Relaxed structures: W2STe3

In W2STe3, a fraction x of the Te atoms was replaced by Se. Every composition used one cell of 12 atoms with 6 of these sites, and the atoms and the lattice relaxed.

W2STe3 (Cm), relaxed in r2SCAN+rVV10 (our DFT code):
{"group": "Cm", "cell": {"a": 5.955, "b": 3.438, "c": 13.773, "beta": 90.01}, "sites": [["S", "2a", 0.0002, 0, 0.3722], ["Te", "2a", 0.0001, 0, 0.1322], ["Te", "2a", 0.1665, 0.5, 0.6091], ["Te", "2a", 0.1665, 0.5, 0.8763], ["W", "2a", 0.1669, 0.5, 0.2673], ["W", "2a", 0.4998, 0.5, 0.7429]]}

W2STe3 (started in Cm), relaxed in rVV10 (our DFT code) (doubtful: it relaxed to a cell whose proportions differ from the given one's by over 8%):
{"group": "P3m1", "cell": {"a": 3.493, "c": 13.813}, "sites": [["S", "1c", "2/3", "1/3", 0.3738], ["Te", "1b", "1/3", "2/3", 0.6068], ["Te", "1b", "1/3", "2/3", 0.8779], ["Te", "1c", "2/3", "1/3", 0.1308], ["W", "1b", "1/3", "2/3", 0.2681], ["W", "1c", "2/3", "1/3", 0.7426]]}

W2STe3 (Cm), relaxed in optB88-vdW (CP2K):
{"group": "Cm", "cell": {"a": 6.077, "b": 3.509, "c": 13.916, "beta": 90.0}, "sites": [["S", "2a", 0.0001, 0, 0.6272], ["Te", "2a", 0.0002, 0, 0.8663], ["Te", "2a", 0.1665, 0.5, 0.392], ["Te", "2a", 0.1665, 0.5, 0.1252], ["W", "2a", 0.1668, 0.5, 0.7309], ["W", "2a", 0.4998, 0.5, 0.2584]]}

W2STe2Se (Cm), relaxed in rVV10 (our DFT code) (doubtful: it relaxed to a cell whose proportions differ from the given one's by over 8%):
{"group": "Cm", "cell": {"a": 27.964, "b": 3.433, "c": 5.935, "beta": 102.02}, "sites": [["S", "2a", 0.1862, 0.5, 0.685], ["S", "2a", 0.1877, 0, 0.1878], ["Se", "2a", 0.0706, 0, 0.0721], ["Se", "2a", 0.3087, 0, 0.9758], ["Te", "2a", 0.0626, 0.5, 0.5643], ["Te", "2a", 0.3009, 0.5, 0.469], ["Te", "2a", 0.4381, 0.5, 0.6049], ["Te", "2a", 0.4406, 0, 0.1034], ["W", "2a", 0.1323, 0.5, 0.2947], ["W", "2a", 0.1325, 0, 0.8042], ["W", "2a", 0.3697, 0.5, 0.8757], ["W", "2a", 0.3699, 0, 0.3631]]}

W2STe2Se (Cm), relaxed in optB88-vdW (CP2K):
{"group": "Cm", "cell": {"a": 28.212, "b": 3.439, "c": 5.941, "beta": 101.91}, "sites": [["S", "2a", 0.1856, 0.5, 0.6847], ["S", "2a", 0.1871, 0, 0.1875], ["Se", "2a", 0.0721, 0, 0.0738], ["Se", "2a", 0.3095, 0, 0.9761], ["Te", "2a", 0.0639, 0.5, 0.5661], ["Te", "2a", 0.3016, 0.5, 0.4695], ["Te", "2a", 0.4366, 0.5, 0.6027], ["Te", "2a", 0.4393, 0, 0.1019], ["W", "2a", 0.1327, 0.5, 0.2949], ["W", "2a", 0.1329, 0, 0.8053], ["W", "2a", 0.3694, 0.5, 0.8759], ["W", "2a", 0.3694, 0, 0.3617]]}

W2STeSe2 (Cm), relaxed in r2SCAN+rVV10 (our DFT code):
{"group": "Cm", "cell": {"a": 27.211, "b": 3.324, "c": 5.743, "beta": 101.18}, "sites": [["S", "2a", 0.1883, 0.5, 0.6921], ["S", "2a", 0.1897, 0, 0.1958], ["Se", "2a", 0.0705, 0, 0.0843], ["Se", "2a", 0.3065, 0.5, 0.4674], ["Se", "2a", 0.3078, 0, 0.9709], ["Se", "2a", 0.4312, 0.5, 0.5837], ["Te", "2a", 0.0617, 0.5, 0.5775], ["Te", "2a", 0.4401, 0, 0.0909], ["W", "2a", 0.1329, 0.5, 0.3053], ["W", "2a", 0.1332, 0, 0.8129], ["W", "2a", 0.369, 0.5, 0.856], ["W", "2a", 0.3692, 0, 0.3632]]}

W2STeSe2 (Cm), relaxed in rVV10 (our DFT code) (doubtful: it relaxed to a cell whose proportions differ from the given one's by over 8%):
{"group": "Cm", "cell": {"a": 27.27, "b": 3.376, "c": 5.831, "beta": 101.3}, "sites": [["S", "2a", 0.1892, 0.5, 0.6931], ["S", "2a", 0.1905, 0, 0.1969], ["Se", "2a", 0.0697, 0, 0.084], ["Se", "2a", 0.3053, 0.5, 0.4661], ["Se", "2a", 0.3066, 0, 0.9695], ["Se", "2a", 0.4321, 0.5, 0.5841], ["Te", "2a", 0.0608, 0.5, 0.5774], ["Te", "2a", 0.4411, 0, 0.0912], ["W", "2a", 0.1332, 0.5, 0.306], ["W", "2a", 0.1336, 0, 0.8134], ["W", "2a", 0.3688, 0.5, 0.8556], ["W", "2a", 0.3691, 0, 0.3626]]}

W2STeSe2 (Cm), relaxed in vdW-DF2 (VASP):
{"group": "Cm", "cell": {"a": 28.356, "b": 3.468, "c": 5.989, "beta": 100.88}, "sites": [["S", "2a", 0.1873, 0.5, 0.6918], ["S", "2a", 0.1888, 0, 0.1956], ["Se", "2a", 0.0725, 0, 0.0899], ["Se", "2a", 0.307, 0.5, 0.4675], ["Se", "2a", 0.3086, 0, 0.971], ["Se", "2a", 0.4293, 0.5, 0.5781], ["Te", "2a", 0.0639, 0.5, 0.5831], ["Te", "2a", 0.438, 0, 0.0855], ["W", "2a", 0.1337, 0.5, 0.3075], ["W", "2a", 0.1339, 0, 0.8159], ["W", "2a", 0.3685, 0.5, 0.853], ["W", "2a", 0.3686, 0, 0.361]]}

W2STeSe2 (Cm), relaxed in optB88-vdW (CP2K):
{"group": "Cm", "cell": {"a": 27.512, "b": 3.372, "c": 5.82, "beta": 100.75}, "sites": [["S", "2a", 0.1885, 0.5, 0.6935], ["S", "2a", 0.1899, 0, 0.1967], ["Se", "2a", 0.0713, 0, 0.0905], ["Se", "2a", 0.306, 0.5, 0.4664], ["Se", "2a", 0.3074, 0, 0.9695], ["Se", "2a", 0.4305, 0.5, 0.5775], ["Te", "2a", 0.0621, 0.5, 0.5835], ["Te", "2a", 0.4397, 0, 0.0849], ["W", "2a", 0.1336, 0.5, 0.3087], ["W", "2a", 0.1339, 0, 0.8166], ["W", "2a", 0.3685, 0.5, 0.8522], ["W", "2a", 0.3686, 0, 0.36]]}

W4S2TeSe5 (Cm), relaxed in rVV10 (our DFT code) (doubtful: it relaxed to a cell whose proportions differ from the given one's by over 8%):
{"group": "Cm", "cell": {"a": 27.064, "b": 3.345, "c": 5.785, "beta": 102.32}, "sites": [["S", "2a", 0.1883, 0, 0.1887], ["S", "2a", 0.1884, 0.5, 0.6883], ["Se", "2a", 0.0657, 0.5, 0.5671], ["Se", "2a", 0.0659, 0, 0.0651], ["Se", "2a", 0.3054, 0.5, 0.4708], ["Se", "2a", 0.3067, 0, 0.9742], ["Se", "2a", 0.4347, 0.5, 0.6011], ["Te", "2a", 0.4434, 0, 0.11], ["W", "2a", 0.1304, 0.5, 0.2975], ["W", "2a", 0.1307, 0, 0.7972], ["W", "2a", 0.3701, 0.5, 0.8663], ["W", "2a", 0.3703, 0, 0.3737]]}

W4S2TeSe5 (Cm), relaxed in optB88-vdW (CP2K):
{"group": "Cm", "cell": {"a": 27.328, "b": 3.337, "c": 5.769, "beta": 102.12}, "sites": [["S", "2a", 0.1877, 0, 0.1878], ["S", "2a", 0.1878, 0.5, 0.6876], ["Se", "2a", 0.0671, 0.5, 0.5687], ["Se", "2a", 0.0673, 0, 0.0671], ["Se", "2a", 0.3061, 0.5, 0.4718], ["Se", "2a", 0.3075, 0, 0.975], ["Se", "2a", 0.4331, 0.5, 0.5991], ["Te", "2a", 0.4422, 0, 0.1084], ["W", "2a", 0.1308, 0.5, 0.2979], ["W", "2a", 0.131, 0, 0.7976], ["W", "2a", 0.3697, 0.5, 0.8655], ["W", "2a", 0.3698, 0, 0.3735]]}

W2SSe3 (started in P3m1), relaxed in vdW-DF2 (VASP):
{"group": "Cm", "cell": {"a": 5.888, "b": 3.399, "c": 13.519, "beta": 90.0}, "sites": [["S", "2a", 0.5, 0.5, 0.3718], ["Se", "2a", 0.1667, 0.5, 0.6197], ["Se", "2a", 0.1667, 0.5, 0.8737], ["Se", "2a", 0.5, 0.5, 0.1301], ["W", "2a", 0, 0, 0.7467], ["W", "2a", 0.1666, 0.5, 0.258]]}
